Computed properties of Co3NiAg2Al15 (Cm)

This crystal was modelled from CoCuAl5 (R3m; itself made from Al by substitution) by replacing Cu by Ni, then replacing 66.7% of the Ni by Ag in an ordered pattern.

Method
VASP relaxed the cell in PBEsol, with PBE PAW potentials (Al, Co, Ni, Ag), a 450 eV cutoff, Gaussian smearing of 0.1 eV. A copy was also relaxed with the machine-learned potential MACE-MPA-0.

Computing times, on virtual CPUs of a shared Intel Xeon server
Method | k-points | One run
PBEsol (VASP) | 8×8×2 | not given
r2SCAN (VASP) | 8×8×2 | not given
MACE-MPA-0 | n/a | under 1 s on 1 CPU
PBEsol+DMFT (w2dynamics) | 8×8×2 | 14 min on 16 CPUs
One run is the wall time to compute the 21-atom cell from scratch, at fixed geometry with those k-points, plus any analysis of its bands, orbitals and charges, which differs between methods. DMFT's k-points and times are for primitive cells, which can have fewer atoms, and one run covers its bands and all the iterations of its loop.

The spins were started parallel, and another order may lie lower.

Properties
Formation energy (eV/atom): PBEsol gives −0.142, MACE-MPA-0 gives −0.133
Spin moment per atom (μB): PBEsol gives 0.07
Volume per atom (Å³): PBEsol gives 14.58, MACE-MPA-0 gives 14.90
Bulk modulus (GPa): MACE-MPA-0 gives 99

It has no band gap in PBEsol. Dynamical mean-field theory (PBEsol+DMFT in w2dynamics; U = 7.3 eV and J = 0.88 eV on Co d; U = 8.5 eV and J = 0.93 eV on Ni d) describes the paramagnet at 600 K. Such results depend on U and J. The paramagnet is a Fermi liquid. It has a mass enhancement of 1.5 and no large unscreened d moment.

Stability
At 0 K, MACE-MPA-0 finds no imaginary vibration at the zone centre. Its PBEsol energy of mixing from CoNiAl5 and CoAgAl5 in the R3m structure is +13 meV/atom.

Structure
data_Co3NiAg2Al15
_symmetry_space_group_name_H-M 'Cm'
_symmetry_Int_Tables_number 8
_cell_length_a 4.913
_cell_length_b 8.512
_cell_length_c 14.736
_cell_angle_alpha 90
_cell_angle_beta 96.49
_cell_angle_gamma 90
loop_
_atom_site_label
_atom_site_fract_x
_atom_site_fract_y
_atom_site_fract_z
Al1 0.042 0.3329 0.1239
Al2 0.0408 0 0.1239
Al3 0.2666 0.161 0.2816
Al4 0.7496 0 0.2816
Al5 0.184 0.3385 0.5664
Al6 0.1995 0 0.5665
Al7 0.9079 0 0.7217
Al8 0.4063 0.1672 0.7216
Al9 0.626 0 0.8798
Al10 0.1258 0.1668 0.8802
Co1 0.3334 0.3336 0.0017
Co2 0.3337 0 0.0014
Ni1 0.4757 0 0.426
Ag1 0.4752 0.3334 0.424